Cubic HfTiMn4 from first principles

The starting structure is a calculated one from the Alexandria database (agm001186269).

Method
Structure relaxed by PBEsol in our DFT code. Also run on that structure: all-electron LDA (FLEUR). Relaxed separately: the machine-learned potential PET-OMat-S.

Computing times, on virtual CPUs of a shared AMD EPYC server
Method | k-points | One run
PBEsol (our DFT code) | 10×10×10 | 51 s on 1 CPU
LDA (FLEUR) | 10×10×10 | not given
r2SCAN (our DFT code) | 10×10×10 | 43 s on 1 CPU
mBEEF (VASP) | 10×10×10 | not given
RPA@PBEsol (VASP) | n/a | not given
PET-OMat-S | n/a | under 1 s on 1 CPU
PBEsol+DMFT (w2dynamics) | 16×16×16 | not given
One run is the wall time to compute the 6-atom cell from scratch, at fixed geometry with those k-points, plus any analysis of its bands, orbitals and charges, which differs between methods. The RPA's time for a cell covers about twenty starts of its program, on the primitive cell and several k-meshes, which count as one run. DMFT's k-points and times are for primitive cells, which can have fewer atoms, and one run covers its bands and all the iterations of its loop.

The formation energy's elemental references include antiferromagnetic fcc Mn. The density of states is a broadened average over interpolated bands, and can be 20% or more from the value at the Fermi level itself. The spins were started parallel, and another order may lie lower.

Properties
Property | Method and value
Formation energy (eV/atom) | PBEsol gives −0.294, PET-OMat-S gives −0.296
Spin moment per atom (μB) | PBEsol gives 0.39, LDA gives 0.00
Volume per atom (Å³) | PBEsol gives 12.93, PET-OMat-S gives 13.33
Bulk modulus (GPa) | PBEsol gives 217, PET-OMat-S gives 173
Density of states at E_F (states/eV per atom) | PBEsol gives 1.13, LDA gives 1.67
Shear modulus (GPa) | PBEsol gives 64, PET-OMat-S gives 44
Debye temperature from elasticity (K) | PBEsol gives 369, PET-OMat-S gives 309
Highest phonon at Γ (cm⁻¹) | PBEsol gives 367, PET-OMat-S gives 341

It has no band gap in PBEsol, and the states at the Fermi level are mainly Mn d. The hybrid HSE06 in our DFT code has no result, as its electronic state failed the program's own checks. The hybrid HISS in our DFT code has no result, as its electronic state failed the program's own checks. Dynamical mean-field theory (PBEsol+DMFT in w2dynamics; U = 6 eV and J = 0.76 eV on Mn d; U = 3.7 eV and J = 0.57 eV on Ti d) describes the paramagnet at 600 K. Such results depend on U and J. The paramagnet is a Fermi liquid. It has a mass enhancement of 1.7 and no large unscreened d moment.

Stability
At 0 K, PBEsol finds no imaginary vibration at the zone centre. The RPA's numerical error is about 5 meV per atom in a crystal with a clear gap and 15 in one without (40 in a magnetic metal), or at times three times that, so it doesn't resolve smaller differences. Its formation energies count from magnetic elements whose own energies can be 0.1 to 0.2 eV per atom off. In RPA@PBEsol (VASP), at the PBEsol geometry and so with some strain energy, this crystal's formation energy from the elements is −0.254 eV/atom.

Structure
The crystal is cubic (F-43m). Its primitive cell in extended XYZ format, in Å:
6
Lattice="0 3.3851 3.3851 3.3851 0 3.3851 3.3851 3.3851 0" pbc="T T T"
Ti 5.078 5.078 5.078
Mn 4.229 2.541 4.229
Mn 4.229 4.229 2.541
Mn 2.541 2.541 2.541
Mn 2.541 4.229 4.229
Hf 0 0 0